Crystal record: Cd3Hg4Te7 (R3m)

The starting structure is that of HgTe (F-43m), with 3/7 of the Hg replaced by Cd in one ordered arrangement.

We optimised the atoms and lattice with plane-wave PBE in Quantum ESPRESSO, keeping the symmetry. For comparison we relaxed it with the machine-learned potential SevenNet-0.

Computing times, on virtual CPUs of a shared server
Method | k-points | One run
PBE (Quantum ESPRESSO) | 6×6×6 | 3.4 min on 16 CPUs
r2SCAN (VASP) | 6×6×6 | not given
HSE06 (VASP) | 3×3×3 | not given
SevenNet-0 | n/a | under 1 s on 1 CPU
One run is the wall time to compute the 14-atom cell from scratch, at fixed geometry with those k-points, plus any analysis of its bands, orbitals and charges, which differs between methods.

The crystal is trigonal (R3m). Its primitive cell in fractional coordinates:
a, b, c = 4.707, 4.707, 26.968 Å; α, β, γ = 90°, 95.01°, 120°
Cd 0.9997 0.9998 0.9995
Cd 0.5715 0.2858 0.8573
Cd 0.7148 0.8574 0.5722
Te 0.9282 0.9641 0.8924
Te 0.5002 0.2501 0.7504
Te 0.0713 0.5357 0.607
Te 0.6433 0.8217 0.465
Te 0.2145 0.1072 0.3217
Te 0.7855 0.3928 0.1783
Te 0.3564 0.6782 0.0345
Hg 0.1431 0.5715 0.7146
Hg 0.2861 0.143 0.4291
Hg 0.8572 0.4286 0.2857
Hg 0.4282 0.7141 0.1423

Cd has 4 Te at 2.87 to 2.88 Å; Hg has 4 Te at 2.88 to 2.89 Å.

At 0 K, SevenNet-0 finds no imaginary vibration in a supercell of 56 atoms.

Formation energy (eV/atom): PBE gives −0.276, SevenNet-0 gives −0.314
Bulk modulus (GPa): SevenNet-0 gives 33